Tetragonal VAlN from first principles

This crystal was derived from TaAlN (P4/nmm; itself made from TaMoN by substitution) by replacing Ta by Nb, then replacing Nb by V.

Method
PBE: plane-wave DFT (Quantum ESPRESSO), gave the structure
PET-MAD-S 1.6: machine-learned potential, relaxed for itself

Computing times, on virtual CPUs of a shared server
Method | k-points | One run
PBE (Quantum ESPRESSO) | 14×14×5 | 2.3 min on 1 CPU
r2SCAN (VASP) | 14×14×5 | not given
PET-MAD-S 1.6 | n/a | under 1 s on 1 CPU
One run is the wall time to compute the 6-atom cell from scratch, at fixed geometry with those k-points, plus any analysis of its bands, orbitals and charges, which differs between methods.

The density of states is a broadened average over interpolated bands, and can be 20% or more from the value at the Fermi level itself.

Structure
The crystal is tetragonal (P4/nmm). Its primitive cell in extended XYZ format, in Å:
6
Lattice="2.8658 0 0 0 2.8658 0 0 0 8.3502" pbc="T T T"
N 0 1.433 3.012
N 1.433 0 5.339
Al 1.433 0 7.379
Al 0 1.433 0.972
V 0 1.433 5.069
V 1.433 0 3.281

Properties
Method | Formation energy (eV/atom) | Volume per atom (Å³) | Bulk modulus (GPa) | Density of states at E_F (states/eV per atom)
PBE | −0.607 | 11.43 | n/a | 0.57
PET-MAD-S 1.6 | −0.700 | 10.97 | 170 | n/a

It has no band gap in PBE, and the states at the Fermi level are mainly V d.

Stability
At 0 K, PET-MAD-S 1.6 finds it unstable, with imaginary vibration in a supercell of 24 atoms (down to 203i cm⁻¹).